Li4Ta7Nb5O32 (P1)

Li4Ta7Nb5O32 was modelled from LiNb3O8 (P21/c) by replacing 58.3% of the Nb by Ta in an ordered pattern.

How was it computed?
Structure relaxed by r2SCAN in our DFT code. Also run on that structure: the hybrid HSE06 (Quantum ESPRESSO).

Computing times, on virtual CPUs of a shared Intel Xeon server
Method | k-points | One run
r2SCAN (our DFT code) | 3×4×2 | 3 min on 4 CPUs
TASK (VASP) | 3×4×2 | not given
r2SCAN+rVV10 (our DFT code) | 3×4×2 | 2.6 min on 2 CPUs
HSE06 (Quantum ESPRESSO) | 2×2×1 | not given
DD-RSH-CAM (VASP) | 2×2×1 | not given
One run is the wall time to compute the 48-atom cell from scratch, at fixed geometry with those k-points, plus any analysis of its bands, orbitals and charges, which differs between methods. One run of DD-RSH-CAM (VASP) leaves out the run for its permittivity.

A static permittivity above about 25 can be sensitive to the pseudopotential for Ta. Programs then differ by 10 to 40%, and two that agree can share an error.

Where are the atoms?
The crystal is triclinic (P1). Its primitive cell in POSCAR format:
Li4Ta7Nb5O32
1.0
7.474 0.0086 0.0041
0.0058 5.0368 0.0024
-4.5492 0.0016 14.5942
Li O Nb Ta
4 32 5 7
Direct
0.7422 0.7583 0.0782
0.735 0.7454 0.5805
0.2601 0.2421 0.9219
0.266 0.2551 0.4213
0.9617 0.4219 0.8994
0.0398 0.9222 0.6016
0.0387 0.5777 0.1006
0.9597 0.079 0.3983
0.6479 0.5675 0.9514
0.3523 0.0636 0.549
0.3518 0.4312 0.0484
0.6471 0.9365 0.4507
0.7794 0.9189 0.8459
0.7759 0.5873 0.3449
0.2208 0.0794 0.1542
0.2235 0.4128 0.655
0.9143 0.9333 0.2172
0.0808 0.4321 0.281
0.0846 0.0661 0.7827
0.9185 0.5677 0.7187
0.2641 0.8973 0.3446
0.7348 0.405 0.154
0.7352 0.1021 0.6549
0.2648 0.5961 0.8458
0.5836 0.0854 0.283
0.4132 0.5881 0.2146
0.4162 0.9142 0.7168
0.5866 0.4116 0.785
0.1446 0.6038 0.4601
0.8527 0.1062 0.0389
0.8546 0.3969 0.5398
0.1475 0.8929 0.9608
0.4995 0.4369 0.4011
0.5008 0.9363 0.0979
0.4996 0.5629 0.5986
0.4991 0.0631 0.9018
0.4841 0.742 0.8374
0.5177 0.2579 0.1626
0.2461 0.7438 0.5754
0.7526 0.257 0.4248
0.0039 0.2612 0.1668
0.511 0.2412 0.6643
0.4885 0.7591 0.3355
0.7513 0.2456 0.9227
0.2498 0.753 0.0774
0.9994 0.7394 0.8341
0.0004 0.2389 0.6683
0.9983 0.7639 0.332

What does the calculation predict?
Band gap (eV): r2SCAN gives 3.81, HSE06 gives 4.88
Formation energy (eV/atom): r2SCAN gives −2.968
Volume per atom (Å³): r2SCAN gives 11.45
Mean static permittivity: r2SCAN gives 30.4

In r2SCAN the gap is indirect; the valence edge is mainly O p; the conduction edge is mainly Nb d.

What is known of its stability?
At 0 K, r2SCAN finds no imaginary vibration at the zone centre.